Relaxed structures: BaOs4Sb12

One point defect at a time was put into BaOs4Sb12: Sb-on-Os antisite; Xe interstitial. The perfect cell has 34 atoms. Its lattice was held, and the atoms relaxed.

A neutral Sb-on-Os antisite in BaOs4Sb12 (Im-3), 34-atom cell, relaxed in r2SCAN:
{"group": "R-3", "cell": {"a": 13.297, "c": 16.285}, "sites": [["Ba", "6c", 0, 0, 0.2492], ["Os", "3a", 0, 0, 0], ["Os", "9d", 0, 0.5, 0.5], ["Os", "9e", 0, 0.5, 0], ["Sb", "3b", 0, 0, 0.5], ["Sb", "18f", 0.0081, 0.1744, 0.0835], ["Sb", "18f", 0.0163, 0.197, 0.5905], ["Sb", "18f", 0.0495, 0.6039, 0.3563], ["Sb", "18f", 0.0575, 0.6067, 0.8562]]}

A neutral Sb-on-Os antisite in BaOs4Sb12 (Im-3), 34-atom cell, relaxed in PBEsol:
{"group": "R-3", "cell": {"a": 13.213, "c": 16.183}, "sites": [["Ba", "6c", 0, 0, 0.2496], ["Os", "3a", 0, 0, 0], ["Os", "9d", 0, 0.5, 0.5], ["Os", "9e", 0, 0.5, 0], ["Sb", "3b", 0, 0, 0.5], ["Sb", "18f", 0.0078, 0.1741, 0.0835], ["Sb", "18f", 0.0166, 0.1972, 0.5902], ["Sb", "18f", 0.0493, 0.6044, 0.3565], ["Sb", "18f", 0.0583, 0.6071, 0.8568]]}

A neutral Xe interstitial in BaOs4Sb12 (Im-3), 34-atom cell, relaxed in r2SCAN (doubtful: the cell, or its vacuum, may be too small for this result):
{"group": "Pmm2", "cell": {"a": 9.402, "b": 9.402, "c": 9.402}, "sites": [["Ba", "1a", 0, 0, 0.4785], ["Ba", "1d", 0.5, 0.5, 0.0458], ["Os", "4i", 0.2497, 0.2498, 0.253], ["Os", "4i", 0.257, 0.2509, 0.7493], ["Sb", "2e", 0.3441, 0, 0.3413], ["Sb", "2e", 0.345, 0, 0.6525], ["Sb", "2f", 0.16, 0.5, 0.1678], ["Sb", "2f", 0.2255, 0.5, 0.8536], ["Sb", "2g", 0, 0.1664, 0.1629], ["Sb", "2g", 0, 0.2977, 0.8711], ["Sb", "2h", 0.5, 0.3402, 0.3499], ["Sb", "2h", 0.5, 0.3439, 0.6563], ["Sb", "4i", 0.1572, 0.3415, 0.5016], ["Sb", "4i", 0.3443, 0.1554, 0.0026], ["Xe", "1a", 0, 0, 0.8205]]}

A neutral Xe interstitial in BaOs4Sb12 (Im-3), 34-atom cell, relaxed in PBEsol (doubtful: the cell, or its vacuum, may be too small for this result):
{"group": "Pmm2", "cell": {"a": 9.343, "b": 9.343, "c": 9.343}, "sites": [["Ba", "1a", 0, 0, 0.4784], ["Ba", "1d", 0.5, 0.5, 0.0497], ["Os", "4i", 0.25, 0.2499, 0.2527], ["Os", "4i", 0.2548, 0.2484, 0.7492], ["Sb", "2e", 0.344, 0, 0.3399], ["Sb", "2e", 0.3443, 0, 0.6513], ["Sb", "2f", 0.1596, 0.5, 0.1666], ["Sb", "2f", 0.231, 0.5, 0.8517], ["Sb", "2g", 0, 0.1648, 0.1626], ["Sb", "2g", 0, 0.301, 0.875], ["Sb", "2h", 0.5, 0.3394, 0.3507], ["Sb", "2h", 0.5, 0.3424, 0.6585], ["Sb", "4i", 0.157, 0.3411, 0.5014], ["Sb", "4i", 0.3435, 0.1557, 0.0023], ["Xe", "1a", 0, 0, 0.8187]]}
